Relaxed structures: CsPbBr3

A uniaxial stress strained CsPbBr3 along [001]. Positive strain is tensile. The atoms and the rest of the lattice relaxed, so that the only stress is the imposed one.

CsPbBr3 (Pnma), relaxed in vdW-DF3-opt2 (Quantum ESPRESSO):
{"group": "Pnma", "cell": {"a": 9.681, "b": 4.575, "c": 16.663}, "sites": [["Br", "4c", 0.0319, 0.75, 0.3859], ["Br", "4c", 0.1599, 0.75, 0.9978], ["Br", "4c", 0.1953, 0.25, 0.2151], ["Cs", "4c", 0.0871, 0.25, 0.8282], ["Pb", "4c", 0.1641, 0.75, 0.5625]]}

CsPbBr3 (Pnma), -0.8% uniaxial strain along [001], relaxed in r2SCAN (our DFT code):
{"group": "Pnma", "cell": {"a": 9.886, "b": 4.618, "c": 16.806}, "sites": [["Br", "4c", 0.0266, 0.75, 0.3872], ["Br", "4c", 0.1646, 0.75, 0.999], ["Br", "4c", 0.1986, 0.25, 0.2118], ["Cs", "4c", 0.0868, 0.25, 0.8284], ["Pb", "4c", 0.1639, 0.75, 0.562]]}

CsPbBr3 (Pnma), -0.8% uniaxial strain along [001], relaxed in PBEsol (our DFT code):
{"group": "Pnma", "cell": {"a": 9.719, "b": 4.554, "c": 16.527}, "sites": [["Br", "4c", 0.0281, 0.75, 0.3874], ["Br", "4c", 0.1615, 0.75, 0.9986], ["Br", "4c", 0.1977, 0.25, 0.2142], ["Cs", "4c", 0.0852, 0.25, 0.8277], ["Pb", "4c", 0.1645, 0.75, 0.5616]]}

CsPbBr3 (Pnma), -0.8% uniaxial strain along [001], relaxed in vdW-DF3-opt2 (Quantum ESPRESSO):
{"group": "Pnma", "cell": {"a": 9.707, "b": 4.584, "c": 16.529}, "sites": [["Br", "4c", 0.031, 0.75, 0.3856], ["Br", "4c", 0.1602, 0.75, 0.9978], ["Br", "4c", 0.1945, 0.25, 0.2161], ["Cs", "4c", 0.0869, 0.25, 0.8283], ["Pb", "4c", 0.1643, 0.75, 0.5628]]}

CsPbBr3 (Pnma), -0.8% uniaxial strain along [001], relaxed in LDA (CP2K):
{"group": "Pnma", "cell": {"a": 9.458, "b": 4.475, "c": 16.112}, "sites": [["Br", "4c", 0.032, 0.75, 0.3838], ["Br", "4c", 0.1586, 0.75, 0.9993], ["Br", "4c", 0.1951, 0.25, 0.2161], ["Cs", "4c", 0.0871, 0.25, 0.8289], ["Pb", "4c", 0.1628, 0.75, 0.5629]]}

CsPbBr3 (Pnma), +0.8% uniaxial strain along [001], relaxed in r2SCAN (our DFT code):
{"group": "Pnma", "cell": {"a": 9.821, "b": 4.605, "c": 17.077}, "sites": [["Br", "4c", 0.0285, 0.75, 0.3879], ["Br", "4c", 0.1639, 0.75, 0.9992], ["Br", "4c", 0.1992, 0.25, 0.2099], ["Cs", "4c", 0.0883, 0.25, 0.8282], ["Pb", "4c", 0.1637, 0.75, 0.5616]]}

CsPbBr3 (Pnma), +0.8% uniaxial strain along [001], relaxed in PBEsol (our DFT code):
{"group": "Pnma", "cell": {"a": 9.656, "b": 4.542, "c": 16.794}, "sites": [["Br", "4c", 0.0303, 0.75, 0.3883], ["Br", "4c", 0.1609, 0.75, 0.9989], ["Br", "4c", 0.1987, 0.25, 0.2122], ["Cs", "4c", 0.0864, 0.25, 0.8275], ["Pb", "4c", 0.1642, 0.75, 0.5612]]}

CsPbBr3 (Pnma), +0.8% uniaxial strain along [001], relaxed in vdW-DF3-opt2 (Quantum ESPRESSO):
{"group": "Pnma", "cell": {"a": 9.656, "b": 4.567, "c": 16.795}, "sites": [["Br", "4c", 0.0327, 0.75, 0.3862], ["Br", "4c", 0.1595, 0.75, 0.9978], ["Br", "4c", 0.1959, 0.25, 0.2141], ["Cs", "4c", 0.0875, 0.25, 0.8281], ["Pb", "4c", 0.1641, 0.75, 0.5622]]}

CsPbBr3 (Pnma), +0.8% uniaxial strain along [001], relaxed in LDA (CP2K):
{"group": "Pnma", "cell": {"a": 9.409, "b": 4.456, "c": 16.371}, "sites": [["Br", "4c", 0.0338, 0.75, 0.3842], ["Br", "4c", 0.1578, 0.75, 0.9994], ["Br", "4c", 0.197, 0.25, 0.2141], ["Cs", "4c", 0.0871, 0.25, 0.8286], ["Pb", "4c", 0.1624, 0.75, 0.5623]]}

CsPbBr3 (Pnma), +1.6% uniaxial strain along [001], relaxed in r2SCAN (our DFT code):
{"group": "Pnma", "cell": {"a": 9.789, "b": 4.6, "c": 17.213}, "sites": [["Br", "4c", 0.0295, 0.75, 0.3884], ["Br", "4c", 0.1635, 0.75, 0.9994], ["Br", "4c", 0.1996, 0.25, 0.209], ["Cs", "4c", 0.089, 0.25, 0.8282], ["Pb", "4c", 0.1637, 0.75, 0.5615]]}

CsPbBr3 (Pnma), +1.6% uniaxial strain along [001], relaxed in PBEsol (our DFT code):
{"group": "Pnma", "cell": {"a": 9.627, "b": 4.537, "c": 16.927}, "sites": [["Br", "4c", 0.0313, 0.75, 0.3888], ["Br", "4c", 0.1605, 0.75, 0.9991], ["Br", "4c", 0.1992, 0.25, 0.2113], ["Cs", "4c", 0.0869, 0.25, 0.8275], ["Pb", "4c", 0.1641, 0.75, 0.5611]]}

CsPbBr3 (Pnma), +1.6% uniaxial strain along [001], relaxed in vdW-DF3-opt2 (Quantum ESPRESSO):
{"group": "Pnma", "cell": {"a": 9.632, "b": 4.559, "c": 16.929}, "sites": [["Br", "4c", 0.0336, 0.75, 0.3865], ["Br", "4c", 0.1592, 0.75, 0.9979], ["Br", "4c", 0.1967, 0.25, 0.2132], ["Cs", "4c", 0.0877, 0.25, 0.828], ["Pb", "4c", 0.1639, 0.75, 0.5621]]}

CsPbBr3 (Pnma), +1.6% uniaxial strain along [001], relaxed in LDA (CP2K):
{"group": "Pnma", "cell": {"a": 9.385, "b": 4.448, "c": 16.501}, "sites": [["Br", "4c", 0.0347, 0.75, 0.3845], ["Br", "4c", 0.1574, 0.75, 0.9995], ["Br", "4c", 0.1979, 0.25, 0.2131], ["Cs", "4c", 0.0872, 0.25, 0.8285], ["Pb", "4c", 0.1622, 0.75, 0.5621]]}

CsPbBr3 (Pnma), +1.6% uniaxial strain along [001], other dimensions held, relaxed in r2SCAN (our DFT code):
{"group": "Pnma", "cell": {"a": 9.852, "b": 4.612, "c": 17.213}, "sites": [["Br", "4c", 0.0283, 0.75, 0.3889], ["Br", "4c", 0.1641, 0.75, 0.9994], ["Br", "4c", 0.2001, 0.25, 0.2089], ["Cs", "4c", 0.0883, 0.25, 0.828], ["Pb", "4c", 0.1639, 0.75, 0.5613]]}

CsPbBr3 (Pnma), +1.6% uniaxial strain along [001], other dimensions held, relaxed in PBEsol (our DFT code):
{"group": "Pnma", "cell": {"a": 9.687, "b": 4.548, "c": 16.927}, "sites": [["Br", "4c", 0.0299, 0.75, 0.3893], ["Br", "4c", 0.1611, 0.75, 0.999], ["Br", "4c", 0.1996, 0.25, 0.2113], ["Cs", "4c", 0.0862, 0.25, 0.8273], ["Pb", "4c", 0.1644, 0.75, 0.5609]]}

CsPbBr3 (Pnma), +1.6% uniaxial strain along [001], other dimensions held, relaxed in vdW-DF3-opt2 (Quantum ESPRESSO):
{"group": "Pnma", "cell": {"a": 9.682, "b": 4.574, "c": 16.929}, "sites": [["Br", "4c", 0.0325, 0.75, 0.3869], ["Br", "4c", 0.1598, 0.75, 0.998], ["Br", "4c", 0.1968, 0.25, 0.2131], ["Cs", "4c", 0.0875, 0.25, 0.828], ["Pb", "4c", 0.1641, 0.75, 0.562]]}

CsPbBr3 (Pnma), +1.6% uniaxial strain along [001], other dimensions held, relaxed in LDA (CP2K):
{"group": "Pnma", "cell": {"a": 9.434, "b": 4.465, "c": 16.501}, "sites": [["Br", "4c", 0.0335, 0.75, 0.385], ["Br", "4c", 0.1579, 0.75, 0.9997], ["Br", "4c", 0.1978, 0.25, 0.2132], ["Cs", "4c", 0.0872, 0.25, 0.8284], ["Pb", "4c", 0.1626, 0.75, 0.562]]}
